ScZn2In (P4/mmm)

This crystal was derived from ScZn2Ga (P4/mmm) by replacing Ga by In.

Structure relaxed by r2SCAN in our DFT code. Relaxed separately: PBEsol (our DFT code).

Computing times, on virtual CPUs of a shared Intel Xeon server
Method | k-points | One run
r2SCAN (our DFT code) | 10×10×10 | 78 s on 1 CPU
PBEsol (our DFT code) | 10×10×10 | 46 s on 1 CPU
OFR2 (VASP) | 10×10×10 | not given
HSE06 (our DFT code) | 8×8×8 | 49 s on 4 CPUs
One run is the wall time to compute the 4-atom cell from scratch, at fixed geometry with those k-points, plus any analysis of its bands, orbitals and charges, which differs between methods.

The plasma energy is the unscreened one, from the bands' slopes on the Fermi surface, which was sampled on a fine grid of its own, and not on the k-mesh. It is not the plasmon's energy, which is shifted by transitions between bands. Among metals that have been measured, Drude fits to optical data mostly come within 10% of such values for simple and noble metals. They are up to about 40% lower for transition metals and their compounds, and lower still for strongly correlated ones. The mean over directions is a root mean square. The product ρλ of resistivity and mean free path follows from the Fermi surface alone, which was sampled on a fine grid of its own, and not on the k-mesh. It assumes one mean free path λ for all electrons, and gives neither ρ nor λ by itself. The smaller it is, the less resistivity a thin film's or wire's surfaces add. As a guide to real films it is rough: among metals that have been measured, fits to resistivity against thickness match it for some, and are larger for most, at times tenfold. The mean over directions is a harmonic one.

The crystal is tetragonal (P4/mmm). Its primitive cell in extended XYZ format, in Å:
4
Lattice="4.2113 0 0 0 4.2113 0 0 0 4.1249" pbc="T T T"
Sc 0 0 0
Zn 0 2.106 2.062
Zn 2.106 0 2.062
In 2.106 2.106 0

Property | Method and value
Formation energy (eV/atom) | r2SCAN gives −0.335, PBEsol gives −0.314
Volume per atom (Å³) | r2SCAN gives 18.29, PBEsol gives 17.84
Drude plasma energy (mean over directions), in eV | r2SCAN gives 6.18, PBEsol gives 6.03
Resistivity times mean free path, ρλ (mean over directions), in 10⁻¹⁶ Ω m² | r2SCAN gives 9.35, PBEsol gives 9.15

It has no band gap in r2SCAN. It has none in HSE06 either. mBEEF in the program VASP has no result, as its relaxation didn't settle in 14 steps.

At 0 K, PBEsol finds an imaginary vibration in a supercell of 864 atoms, which may only come from too few k-points, though PBEsol in the program VASP finds no imaginary vibration at the zone centre.